Relaxed structures: Ba2Pd6SiP

One point defect at a time was put into Ba2Pd6SiP: Pd vacancy; Ba interstitial; C interstitial. The perfect cell has 30 atoms. Its lattice was held, and the atoms relaxed.

Ba2Pd6SiP (R-3m), relaxed in r2SCAN:
{"group": "R-3m", "cell": {"a": 6.565, "c": 16.536}, "sites": [["Ba", "6c", 0, 0, 0.2856], ["P", "3b", 0, 0, 0.5], ["Pd", "18h", 0.0537, 0.5268, 0.7783], ["Si", "3a", 0, 0, 0]]}

Ba2Pd6SiP (R-3m), relaxed in PBEsol:
{"group": "R-3m", "cell": {"a": 6.503, "c": 16.377}, "sites": [["Ba", "6c", 0, 0, 0.2861], ["P", "3b", 0, 0, 0.5], ["Pd", "18h", 0.0537, 0.5268, 0.7791], ["Si", "3a", 0, 0, 0]]}

A neutral Pd vacancy in Ba2Pd6SiP (R-3m), 30-atom cell, relaxed in r2SCAN:
29
Lattice="-6.5647 0 0 3.2824 -5.6852 0 0 0 16.5357" pbc="T T T"
Si 3.269 -5.677 0.009
Ba -0.02 -3.779 0.778
Pd -3.353 -4.061 1.841
Pd -1.442 -0.751 1.841
Pd -5.253 -0.757 1.888
P -3.356 -1.853 2.772
Pd -1.445 -2.956 3.581
Pd -0.059 -5.349 3.701
Pd 1.321 -2.96 3.701
Ba 3.2 -5.638 4.756
Si -0.184 -3.684 5.464
Ba -3.335 -1.865 6.352
Pd -1.418 -4.559 7.288
Pd -0.043 -2.178 7.288
P -6.489 -0.044 8.377
Pd -3.165 -3.535 9.216
Pd -1.803 -1.177 9.216
Pd -4.577 -1.148 9.186
Ba 0.161 -3.883 10.063
Si -3.224 -1.929 11.04
Ba -6.495 -0.04 11.843
Pd -4.624 -2.716 12.865
Pd -1.868 -2.712 12.876
Pd -3.243 -0.323 12.865
P 0.029 -3.807 13.74
Pd -1.874 -4.904 14.706
Pd 1.927 -4.903 14.685
Pd 0.028 -1.61 14.706
Ba -3.278 -1.897 15.751

A neutral Pd vacancy in Ba2Pd6SiP (R-3m), 30-atom cell, relaxed in PBEsol:
29
Lattice="-6.5033 0 0 3.2516 -5.632 0 0 0 16.3772" pbc="T T T"
Si 3.24 -5.625 0.008
Ba -0.019 -3.744 0.764
Pd -3.316 -4.027 1.836
Pd -1.423 -0.747 1.836
Pd -5.197 -0.754 1.881
P -3.315 -1.841 2.745
Pd -1.419 -2.936 3.544
Pd -0.047 -5.305 3.656
Pd 1.319 -2.939 3.656
Ba 3.186 -5.594 4.715
Si -0.161 -3.662 5.423
Ba -3.287 -1.857 6.28
Pd -1.39 -4.529 7.238
Pd -0.025 -2.164 7.238
P -6.447 -0.032 8.282
Pd -3.15 -3.496 9.109
Pd -1.799 -1.156 9.109
Pd -4.547 -1.129 9.08
Ba 0.143 -3.837 9.99
Si -3.209 -1.902 10.93
Ba -6.448 -0.032 11.717
Pd -4.589 -2.684 12.755
Pd -1.858 -2.682 12.761
Pd -3.222 -0.316 12.755
P 0.023 -3.768 13.614
Pd 1.904 -4.854 14.535
Pd -1.862 -4.856 14.551
Pd 0.023 -1.592 14.551
Ba -3.247 -1.88 15.609

A neutral Ba interstitial in Ba2Pd6SiP (R-3m), 30-atom cell, relaxed in r2SCAN:
{"group": "C2", "cell": {"a": 11.37, "b": 6.565, "c": 16.536, "beta": 90.0}, "sites": [["Ba", "2a", 0, 0.2042, 0], ["Ba", "4c", 0.0187, 0.6765, 0.2962], ["Ba", "4c", 0.1561, 0.171, 0.6158], ["Ba", "4c", 0.2409, 0.1303, 0.0782], ["P", "2b", 0, 0.6755, 0.5], ["P", "4c", 0.1486, 0.1704, 0.8262], ["Pd", "4c", 0.0315, 0.4696, 0.8667], ["Pd", "4c", 0.0405, 0.8815, 0.8761], ["Pd", "4c", 0.0466, 0.1653, 0.2294], ["Pd", "4c", 0.0981, 0.3842, 0.447], ["Pd", "4c", 0.0987, 0.9662, 0.4467], ["Pd", "4c", 0.17, 0.6592, 0.1028], ["Pd", "4c", 0.1924, 0.6746, 0.5497], ["Pd", "4c", 0.2405, 0.4527, 0.7621], ["Pd", "4c", 0.2465, 0.8863, 0.7696], ["Si", "2a", 0, 0.6951, 0], ["Si", "4c", 0.1781, 0.1785, 0.3397]]}

A neutral Ba interstitial in Ba2Pd6SiP (R-3m), 30-atom cell, relaxed in PBEsol:
{"group": "C2", "cell": {"a": 11.264, "b": 6.503, "c": 16.377, "beta": 90.0}, "sites": [["Ba", "2b", 0, 0.1326, 0.5], ["Ba", "4c", 0.0193, 0.6577, 0.2035], ["Ba", "4c", 0.1564, 0.162, 0.8833], ["Ba", "4c", 0.2409, 0.2002, 0.4242], ["P", "2a", 0, 0.6579, 0], ["P", "4c", 0.1471, 0.1626, 0.6731], ["Pd", "4c", 0.0317, 0.8639, 0.6326], ["Pd", "4c", 0.0399, 0.453, 0.6241], ["Pd", "4c", 0.0478, 0.168, 0.2717], ["Pd", "4c", 0.0977, 0.9496, 0.0528], ["Pd", "4c", 0.0981, 0.3669, 0.0532], ["Pd", "4c", 0.1701, 0.6708, 0.3953], ["Pd", "4c", 0.1926, 0.6586, 0.9511], ["Pd", "4c", 0.24, 0.8806, 0.7356], ["Pd", "4c", 0.2448, 0.4478, 0.7288], ["Si", "2b", 0, 0.6421, 0.5], ["Si", "4c", 0.1792, 0.1551, 0.1609]]}

A neutral C interstitial in Ba2Pd6SiP (R-3m), 30-atom cell, relaxed in r2SCAN:
31
Lattice="-6.5647 0 0 3.2824 -5.6852 0 0 0 16.5357" pbc="T T T"
Si -0.024 -0.014 0.024
Ba -0.014 -3.798 0.801
Pd -3.313 -4.116 1.854
Pd -5.221 -0.811 1.854
Pd -1.41 -0.814 1.851
P -3.319 -1.916 2.746
Pd -0.039 -5.4 3.641
Pd -1.413 -3.019 3.641
Pd 1.337 -3.018 3.649
Ba -0.048 -0.027 4.696
Si -0.054 -3.822 5.477
Ba -3.331 -1.923 6.261
Pd 1.282 -4.656 7.299
Pd -1.464 -4.635 7.278
Pd -0.109 -2.247 7.299
P -0.081 -0.047 8.176
Pd -3.362 -3.54 9.054
Pd -4.746 -1.141 9.054
Pd -1.855 -1.071 9.28
Ba -0.064 -3.827 10.203
Si -3.686 -2.128 10.946
C -2.141 -1.236 11.346
Ba -3.113 -5.588 11.838
Pd -1.825 -2.671 12.859
Pd -3.226 -0.245 12.859
Pd -4.702 -2.715 12.963
P -0.023 -3.804 13.857
Pd -1.896 -4.885 14.74
Pd 1.902 -4.891 14.745
Pd -0.002 -1.593 14.745
Ba -3.274 -1.89 15.757

A neutral C interstitial in Ba2Pd6SiP (R-3m), 30-atom cell, relaxed in PBEsol:
31
Lattice="-6.5033 0 0 3.2516 -5.632 0 0 0 16.3772" pbc="T T T"
Si -0.023 -0.013 0.024
Ba -0.014 -3.763 0.776
Pd -3.282 -4.077 1.847
Pd -5.172 -0.803 1.847
Pd -1.396 -0.806 1.845
P -3.288 -1.898 2.717
Pd -0.038 -5.349 3.594
Pd -1.4 -2.99 3.594
Pd 1.324 -2.99 3.598
Ba -0.047 -0.027 4.665
Si -0.051 -3.784 5.425
Ba -3.304 -1.908 6.181
Pd -1.458 -4.597 7.211
Pd 1.264 -4.623 7.247
Pd -0.12 -2.225 7.247
P -0.087 -0.05 8.126
Pd -3.321 -3.5 8.949
Pd -4.692 -1.126 8.949
Pd -1.854 -1.07 9.208
Ba -0.061 -3.79 10.106
Si -3.668 -2.118 10.843
C -2.104 -1.215 11.248
Ba -3.067 -5.526 11.714
Pd -1.815 -2.634 12.74
Pd -3.189 -0.255 12.74
Pd -4.647 -2.683 12.865
P -0.021 -3.767 13.698
Pd -1.878 -4.839 14.579
Pd 1.882 -4.848 14.59
Pd -0.006 -1.578 14.59
Ba -3.241 -1.871 15.623
